Eu4ZrAl15 (R-3m)

The starting structure is that of Tb4ZrAl15 (R-3m), with Tb replaced by Eu.

VASP relaxed the atoms and the lattice in PBE+U, with PBE PAW potentials (Al, Zr_sv, Eu), a 520 eV cutoff, Gaussian smearing of 0.1 eV, U = 6 eV on Eu f and 5×5×5 k-points along the computed cell's own vectors. The spins are collinear and spin–orbit coupling is left out, so no moment has an orbital part. An atom's moment is the part within a sphere round it, so the atoms' moments needn't add up to the cell's. In a test, a search of spin orders like the one below ended with antiparallel spins for three in four known antiferromagnets, and with parallel ones for seven in eight ferromagnets.

Computing times, on virtual CPUs of a shared Intel Xeon server
Method | k-points | Work | Runs | Total CPU time
PBE+U (VASP) | 5×5×5 | 1 cell of 20 atoms, relaxed | 7 | 28 h
A total includes any relaxation, mostly from another method's geometry, and further runs for band edges, spin states, other properties or references, whose cells and meshes can differ.

The PBE+U formation energy is against the pure elements, each relaxed by the same method, and has no fitted corrections. In a test on known compounds, such values lay typically 0.05 eV per atom from measured enthalpies, and over 0.18 in one case of ten. It doesn't show whether the crystal is stable against other compounds.

The crystal is trigonal (R-3m). Its 20-atom cell in POSCAR format:
Eu4ZrAl15
1.0
-3.0969 5.364 0
3.0969 5.364 0
-3.0969 -1.788 -12.1417
Al Zr Eu
15 1 4
Direct
0.5 0 0
0.5 0.5 0
0 0.5 0
0.1249 0.2366 0.5981
0.6385 0.7231 0.5981
0.6385 0.2366 0.5981
0.8751 0.7634 0.4019
0.3615 0.2769 0.4019
0.3615 0.7634 0.4019
0.4302 0.6909 0.812
0.8789 0.2422 0.812
0.8789 0.6909 0.812
0.5698 0.3091 0.188
0.1211 0.7578 0.188
0.1211 0.3091 0.188
0 0 0
0.1287 0.7426 0.614
0.8713 0.2574 0.386
0.4004 0.1993 0.7989
0.5996 0.8007 0.2011

Spin moments in μB, in the same order of atoms:
PBE+U: 0.00 0.00 0.00 0.00 0.00 0.00 0.00 0.00 0.00 0.01 0.01 0.01 −0.01 −0.01 −0.01 0.00 6.67 −6.67 −6.66 6.66

Net spin moment of the 20-atom cell: PBE+U gives 0.00 μB
Formation energy: PBE+U gives −0.203 eV/atom
Volume: PBE+U gives 20.17 Å³ per atom

In PBE+U the state given has antiparallel spins that cancel, and no gap or one of under 0.1 eV. Its spins started with sizes of 7 μB on Eu. The crystal was first relaxed from a start with parallel spins, and two other patterns of signs were then tried at that geometry. The lower lay 6 meV per atom of Eu below the first state, so it was relaxed in its turn and is the one given. The first had parallel spins, with a net moment of 28.59 μB for this cell. So small a difference leaves the true order open. The relaxation kept the symmetry of the atoms and their starting spins. Any distortions of under 0.02 Å were then averaged out.